Trigonal Mo2TiSe5Te from first principles

This crystal was built from Hf2TiSe5Te (P3m1; itself made from HfSe2 by substitution) by replacing Hf by Mo.

How was it computed?
Structure relaxed by r2SCAN+rVV10 in the program VASP. Relaxed separately: rev-vdW-DF2 (VASP).

Computing times, on virtual CPUs of a shared Intel Xeon server
Method | k-points | One run
r2SCAN+rVV10 (VASP) | 10×10×2 | 3.4 min on 4 CPUs
rev-vdW-DF2 (VASP) | 10×10×2 | 1.7 min on 4 CPUs
rMS-RPBEl (VASP) | 10×10×2 | 7.1 min on 1 CPU
HSE06 (VASP) | 5×5×1 | 5.9 min on 6 CPUs
HSEsol (VASP) | 5×5×1 | 6.1 min on 6 CPUs
One run is the wall time to compute the 9-atom cell from scratch, at fixed geometry with those k-points, plus any analysis of its bands, orbitals and charges, which differs between methods.

A machine-learned potential finds that this structure, once disturbed, distorts and gains at least 89 meV per atom. The density of states is a broadened average over interpolated bands, and can be 20% or more from the value at the Fermi level itself.

What does the calculation predict?
Property | r2SCAN+rVV10 | rev-vdW-DF2
Formation energy (eV/atom) | −0.690 | −0.614
Volume per atom (Å³) | 21.81 | 21.38
Density of states at E_F (states/eV per atom) | 0.37 | 0.40

It has no band gap in r2SCAN+rVV10, and the states at the Fermi level are mainly Mo d and Se p.

Where are the atoms?
data_Mo2TiSe5Te
_symmetry_space_group_name_H-M 'P3m1'
_symmetry_Int_Tables_number 156
_cell_length_a 3.433
_cell_length_b 3.433
_cell_length_c 19.224
_cell_angle_alpha 90
_cell_angle_beta 90
_cell_angle_gamma 120
loop_
_atom_site_label
_atom_site_fract_x
_atom_site_fract_y
_atom_site_fract_z
Ti1 0 0 0.665
Se1 0.6667 0.3333 0.259
Se2 0.6667 0.3333 0.5833
Se3 0.3333 0.6667 0.4276
Se4 0.6667 0.3333 0.9034
Se5 0.3333 0.6667 0.7466
Te1 0.3333 0.6667 0.0855
Mo1 0 0 0.9861
Mo2 0 0 0.3434